Relaxed structures: Mg3Zn5Se4Te4

One point defect at a time was put into Mg3Zn5Se4Te4: Te vacancy (site 1 of 4); Te vacancy (site 2 of 4). The perfect cell has 32 atoms. Its lattice was held, and the atoms relaxed.

Mg3Zn5Se4Te4 (Pm), relaxed in HSE06:
{"group": "Pm", "cell": {"a": 10.142, "b": 4.265, "c": 10.155, "beta": 93.29}, "sites": [["Mg", "1a", 0.9247, 0, 0.5688], ["Mg", "1b", 0.1724, 0.5, 0.3537], ["Mg", "1b", 0.5948, 0.5, 0.4272], ["Se", "1a", 0.1607, 0, 0.493], ["Se", "1a", 0.2258, 0, 0.8906], ["Se", "1a", 0.7334, 0, 0.3913], ["Se", "1b", 0.4706, 0.5, 0.6487], ["Te", "1a", 0.6376, 0, 0.9727], ["Te", "1b", 0.3996, 0.5, 0.2218], ["Te", "1b", 0.8939, 0.5, 0.7325], ["Te", "1b", 0.9776, 0.5, 0.1474], ["Zn", "1a", 0.3364, 0, 0.6761], ["Zn", "1a", 0.4025, 0, 0.0698], ["Zn", "1a", 0.8242, 0, 0.1672], ["Zn", "1b", 0.0922, 0.5, 0.916], ["Zn", "1b", 0.6536, 0.5, 0.8232]]}

Mg3Zn5Se4Te4 (Pm), relaxed in PBEsol:
{"group": "Pm", "cell": {"a": 10.042, "b": 4.222, "c": 10.075, "beta": 93.24}, "sites": [["Mg", "1a", 0.9254, 0, 0.568], ["Mg", "1b", 0.1727, 0.5, 0.3534], ["Mg", "1b", 0.5947, 0.5, 0.4283], ["Se", "1a", 0.164, 0, 0.4951], ["Se", "1a", 0.2246, 0, 0.8912], ["Se", "1a", 0.7344, 0, 0.3885], ["Se", "1b", 0.4697, 0.5, 0.6514], ["Te", "1a", 0.6367, 0, 0.9721], ["Te", "1b", 0.4006, 0.5, 0.2194], ["Te", "1b", 0.8933, 0.5, 0.7341], ["Te", "1b", 0.9766, 0.5, 0.1462], ["Zn", "1a", 0.3371, 0, 0.6789], ["Zn", "1a", 0.4017, 0, 0.0687], ["Zn", "1a", 0.8233, 0, 0.1647], ["Zn", "1b", 0.0917, 0.5, 0.9162], ["Zn", "1b", 0.6534, 0.5, 0.8238]]}

A neutral Te vacancy (site 1 of 4) in Mg3Zn5Se4Te4 (Pm), 32-atom cell, relaxed in HSE06:
31
Lattice="0 -8.53 0 10.1418 0 -0.0457 -0.5368 4.265 10.1409" pbc="T T T"
Zn 4.772 -4.265 0.056
Zn 4.059 0 0.757
Te 9.848 -6.455 1.444
Te 9.848 -2.075 1.444
Zn 8.132 0 1.638
Te 4.053 -6.229 2.045
Te 4.053 -2.301 2.045
Zn 8.73 -4.265 2.203
Mg 1.682 -6.335 3.508
Mg 1.682 -2.195 3.508
Se 7.211 0 3.945
Se 7.217 -4.265 4.083
Mg 5.746 -6.425 4.268
Mg 5.746 -2.105 4.268
Se 1.343 0 4.839
Se 1.249 -4.265 5.026
Mg 9.083 0 5.733
Mg 8.97 -4.265 6.001
Se 4.358 -2.104 6.538
Se 4.358 2.104 6.538
Zn 2.932 0 6.728
Zn 2.994 -4.265 6.86
Te 8.497 -2.015 7.53
Te 8.497 2.015 7.53
Zn 5.91 -1.759 8.508
Zn 5.91 1.759 8.508
Se 1.767 -4.265 9.041
Se 1.889 0 8.977
Zn 0.458 -2.068 9.234
Zn 0.458 2.068 9.234
Te 5.899 -4.265 9.752

A neutral Te vacancy (site 1 of 4) in Mg3Zn5Se4Te4 (Pm), 32-atom cell, relaxed in PBEsol:
31
Lattice="0 -8.4449 0 10.0417 0 -0.0417 -0.5279 4.2225 10.0613" pbc="T T T"
Zn 4.744 -4.222 0.023
Zn 4.028 0 0.728
Te 9.748 -6.405 1.422
Te 9.748 -2.04 1.422
Zn 8.026 0 1.593
Te 4.041 -6.148 1.976
Te 4.041 -2.297 1.976
Zn 8.665 -4.222 2.184
Mg 1.685 -6.251 3.468
Mg 1.685 -2.194 3.468
Se 7.157 0 3.889
Se 7.162 -4.222 4.046
Mg 5.686 -6.362 4.241
Mg 5.686 -2.083 4.241
Se 1.365 0 4.789
Se 1.252 -4.222 5.024
Mg 9.012 0 5.687
Mg 8.873 -4.222 5.993
Se 4.311 -2.078 6.519
Se 4.311 2.078 6.519
Zn 2.898 0 6.682
Zn 2.975 -4.222 6.837
Te 8.38 -1.975 7.513
Te 8.38 1.975 7.513
Zn 5.819 -1.665 8.489
Zn 5.819 1.665 8.489
Se 1.88 0 8.914
Se 1.739 -4.222 8.98
Zn 0.449 -2.042 9.159
Zn 0.449 2.042 9.159
Te 5.841 -4.222 9.636

A neutral Te vacancy (site 1 of 4) in Mg3Zn5Se4Te4 (Pm), 32-atom cell, relaxed in r2SCAN:
31
Lattice="0 -8.4953 0 10.1066 0 -0.0396 -0.529 4.2476 10.1111" pbc="T T T"
Zn 4.783 -4.248 0.029
Zn 4.048 0 0.749
Te 9.807 -6.428 1.438
Te 9.807 -2.067 1.438
Zn 8.095 0 1.623
Te 4.05 -6.2 2.022
Te 4.05 -2.296 2.022
Zn 8.695 -4.248 2.193
Mg 1.68 -6.302 3.493
Mg 1.68 -2.193 3.493
Se 7.196 0 3.928
Se 7.201 -4.248 4.073
Mg 5.729 -6.399 4.261
Mg 5.729 -2.097 4.261
Se 1.355 0 4.825
Se 1.257 -4.248 5.027
Mg 9.059 0 5.718
Mg 8.943 -4.248 5.998
Se 4.348 -2.092 6.537
Se 4.348 2.092 6.537
Zn 2.924 0 6.713
Zn 2.99 -4.248 6.857
Te 8.461 -2.001 7.527
Te 8.461 2.001 7.527
Zn 5.874 -1.72 8.513
Zn 5.874 1.72 8.513
Se 1.763 -4.248 9.02
Se 1.895 0 8.952
Zn 0.459 -2.056 9.202
Zn 0.459 2.056 9.202
Te 5.881 -4.248 9.717

A neutral Te vacancy (site 2 of 4) in Mg3Zn5Se4Te4 (Pm), 32-atom cell, relaxed in HSE06:
31
Lattice="0 -8.53 0 10.1418 0 -0.0457 -0.5368 4.265 10.1409" pbc="T T T"
Zn 3.858 -7.883 0.879
Zn 3.858 -4.912 0.879
Te 9.883 -6.397 1.399
Te 9.786 -2.132 1.433
Zn 8.259 -4.309 1.641
Zn 8.259 0.044 1.641
Te 3.928 -2.132 2.052
Mg 1.944 -6.397 3.189
Mg 1.647 -2.132 3.516
Se 7.222 -4.256 3.932
Se 7.222 -0.009 3.932
Mg 5.689 -2.132 4.205
Se 1.462 -4.366 4.832
Se 1.462 0.101 4.832
Mg 6.428 2.132 5.08
Mg 9.169 -4.293 5.65
Mg 9.169 0.028 5.65
Se 4.412 -2.132 6.528
Se 4.368 2.132 6.637
Zn 3.003 -4.229 6.809
Zn 3.003 -0.036 6.809
Te 8.654 -2.133 7.263
Te 8.504 2.132 7.377
Zn 6.195 -2.132 8.285
Zn 5.949 2.133 8.566
Se 1.778 -4.223 9.002
Se 1.778 -0.042 9.002
Zn 0.365 -2.132 9.17
Zn 0.488 2.132 9.327
Te 5.799 -4.15 9.947
Te 5.799 -0.115 9.947

A neutral Te vacancy (site 2 of 4) in Mg3Zn5Se4Te4 (Pm), 32-atom cell, relaxed in PBEsol:
31
Lattice="0 -8.4449 0 10.0417 0 -0.0417 -0.5279 4.2225 10.0613" pbc="T T T"
Zn 3.811 -7.785 0.86
Zn 3.811 -4.882 0.86
Te 9.789 -6.334 1.394
Te 9.677 -2.111 1.431
Zn 8.175 -4.273 1.618
Zn 8.175 0.05 1.618
Te 3.898 -2.111 1.977
Mg 2.029 -6.334 3.093
Mg 1.648 -2.111 3.502
Se 7.153 -4.217 3.883
Se 7.153 -0.006 3.883
Mg 5.619 -2.111 4.166
Se 1.487 -4.35 4.795
Se 1.487 0.127 4.795
Mg 6.351 2.111 5.062
Mg 9.097 -4.267 5.6
Mg 9.097 0.044 5.6
Se 4.355 -2.111 6.496
Se 4.302 2.111 6.631
Zn 2.966 -4.184 6.776
Zn 2.966 -0.038 6.776
Te 8.561 -2.111 7.209
Te 8.413 2.111 7.375
Zn 6.133 -2.111 8.217
Zn 5.889 2.111 8.519
Se 1.752 -4.175 8.944
Se 1.752 -0.048 8.944
Zn 0.341 -2.111 9.101
Zn 0.472 2.111 9.265
Te 5.734 -4.098 9.876
Te 5.734 -0.124 9.876

A neutral Te vacancy (site 2 of 4) in Mg3Zn5Se4Te4 (Pm), 32-atom cell, relaxed in r2SCAN:
31
Lattice="0 -8.4953 0 10.1066 0 -0.0396 -0.529 4.2476 10.1111" pbc="T T T"
Zn 3.851 -7.792 0.866
Zn 3.851 -4.951 0.866
Te 9.852 -6.371 1.399
Te 9.746 -2.124 1.433
Zn 8.228 -4.294 1.631
Zn 8.228 0.047 1.631
Te 3.918 -2.124 2.028
Mg 1.95 -6.371 3.183
Mg 1.649 -2.124 3.507
Se 7.198 -4.243 3.913
Se 7.198 -0.005 3.913
Mg 5.666 -2.124 4.186
Se 1.47 -4.351 4.829
Se 1.47 0.103 4.829
Mg 6.404 2.124 5.079
Mg 9.141 -4.28 5.634
Mg 9.141 0.032 5.634
Se 4.399 -2.124 6.519
Se 4.345 2.124 6.636
Zn 2.994 -4.208 6.804
Zn 2.994 -0.04 6.804
Te 8.627 -2.124 7.25
Te 8.478 2.124 7.379
Zn 6.179 -2.124 8.262
Zn 5.929 2.124 8.548
Se 1.778 -4.201 8.984
Se 1.778 -0.047 8.984
Zn 0.364 -2.124 9.14
Zn 0.494 2.124 9.307
Te 5.784 -4.13 9.918
Te 5.784 -0.117 9.918
